Relaxed structures: MoO3

In MoO3, one O atom in 24 (site 2 of 3) was replaced by H or N. All runs used one cell of 32 atoms, in which the atoms and the lattice relaxed.

H substituting for O (site 2 of 3) in MoO3 (P21/m), 1 in 24, spin-polarized, relaxed in r2SCAN+rVV10:
32
Lattice="-7.4096 0 0 -3.7048 -6.4088 -3.6335 3.7048 -1.8213 7.2571" pbc="T T T"
O -8.276 -6.284 -2.624
O -4.69 -6.284 -2.624
Mo -8.351 -4.67 -2.231
Mo -4.616 -4.67 -2.231
H -6.483 -4.227 -2.101
O -2.779 -4.196 -2.083
O -8.193 -4.793 -0.359
O -4.774 -4.793 -0.359
O -6.483 -2.486 0.295
O -2.779 -2.491 0.298
O -8.336 -7.143 1.004
O -4.631 -7.143 1.004
Mo -4.633 -5.529 1.405
Mo -0.925 -5.529 1.405
O -2.779 -5.004 1.441
O -6.483 -5.066 1.674
O -4.631 -3.176 2.028
O -0.926 -3.176 2.028
Mo -6.483 -2.686 2.27
Mo -2.779 -2.693 2.275
O -2.779 -1.072 2.643
O 0.926 -1.058 2.624
O -4.496 -5.73 3.339
O -1.061 -5.73 3.339
O -2.779 -3.419 3.949
O 0.926 -3.424 3.932
O -4.605 -4.101 5.652
O -0.952 -4.101 5.652
Mo 0.926 -3.604 5.89
Mo -2.779 -3.522 5.916
O 0.926 -1.978 6.23
O -2.779 -1.902 6.296

H substituting for O (site 2 of 3) in MoO3 (P21/m), 1 in 24, spin-polarized, relaxed in rVV10:
32
Lattice="-7.4876 0 0 -3.7438 -6.5709 -3.6939 3.7438 -1.8446 7.3375" pbc="T T T"
O -8.369 -6.432 -2.672
O -4.734 -6.432 -2.672
Mo -8.438 -4.797 -2.27
Mo -4.666 -4.797 -2.27
H -6.552 -4.372 -2.147
O -2.808 -4.311 -2.121
O -8.276 -4.912 -0.379
O -4.827 -4.912 -0.379
O -6.552 -2.528 0.298
O -2.808 -2.542 0.297
O -8.425 -7.291 1.003
O -4.679 -7.291 1.003
Mo -4.681 -5.657 1.41
Mo -0.935 -5.657 1.41
O -2.808 -5.123 1.438
O -6.552 -5.187 1.682
O -4.68 -3.241 2.047
O -0.936 -3.241 2.047
Mo -6.552 -2.737 2.285
Mo -2.808 -2.742 2.288
O -2.808 -1.101 2.669
O 0.936 -1.091 2.66
O -4.539 -5.86 3.366
O -1.076 -5.86 3.366
O -2.808 -3.48 3.986
O 0.936 -3.492 3.97
O -4.652 -4.175 5.713
O -0.963 -4.175 5.713
Mo 0.936 -3.668 5.943
Mo -2.808 -3.582 5.97
O 0.936 -2.02 6.292
O -2.808 -1.94 6.351
